Orthorhombic La2CoFeSi4 from first principles

This crystal was built from La2RuFeSi4 (Amm2) by replacing Ru by Co.

How was it computed?
VASP relaxed the cell in r2SCAN, with PBE PAW potentials (Si, Fe, Co, La), a 450 eV cutoff, Gaussian smearing of 0.1 eV. That geometry also served for RPA@r2SCAN (VASP). A copy was also relaxed with PBEsol (VASP).

Computing times, on virtual CPUs of a shared Intel Xeon server
Method | k-points | One run
r2SCAN (VASP) | 9×9×9 | 4.4 min on 16 CPUs
PBEsol (VASP) | 9×9×9 | 2.3 min on 4 CPUs
RPA@r2SCAN (VASP) | n/a | 3 h on 16 CPUs
One run is the wall time to compute the 8-atom cell from scratch, at fixed geometry with those k-points, plus any analysis of its bands, orbitals and charges, which differs between methods. The RPA's time for a cell covers about twenty starts of its program, on the primitive cell and several k-meshes, which count as one run.

The properties listed below are for a state with no moment on Co or Fe. The RPA's numerical error is about 5 meV per atom in a crystal with a clear gap and 15 in one without, or at times three times that, so it doesn't resolve smaller differences. Its formation energies count from magnetic elements whose own energies can be 0.1 to 0.2 eV per atom off. The density of states is a broadened average over interpolated bands, and can be 20% or more from the value at the Fermi level itself.

Where are the atoms?
The crystal is orthorhombic (Amm2). Its primitive cell in POSCAR format:
La2CoFeSi4
1.0
-4.0089 0 0
0 4.141 0
0 -2.0705 -8.6138
Si Fe Co La
4 1 1 2
Direct
0 0.6423 0.2847
0 0.7941 0.5883
0.5 0.4163 0.8326
0.5 0.5672 0.1345
0 0.3551 0.7102
0.5 0.8552 0.7103
0 0.9976 0.9952
0.5 0.2126 0.4252

What does the calculation predict?
Method | Formation energy (eV/atom) | Volume per atom (Å³) | Density of states at E_F (states/eV per atom)
r2SCAN | −0.637 | 17.87 | 0.41
PBEsol | −0.760 | 17.39 | 0.51
RPA@r2SCAN | −0.634 | n/a | n/a

It has no band gap in r2SCAN, and the states at the Fermi level are mainly Fe d, Co d and La d.

What is known of its stability?
At 0 K, the machine-learned potential PET-OMat-S finds no imaginary vibration in a supercell of 32 atoms.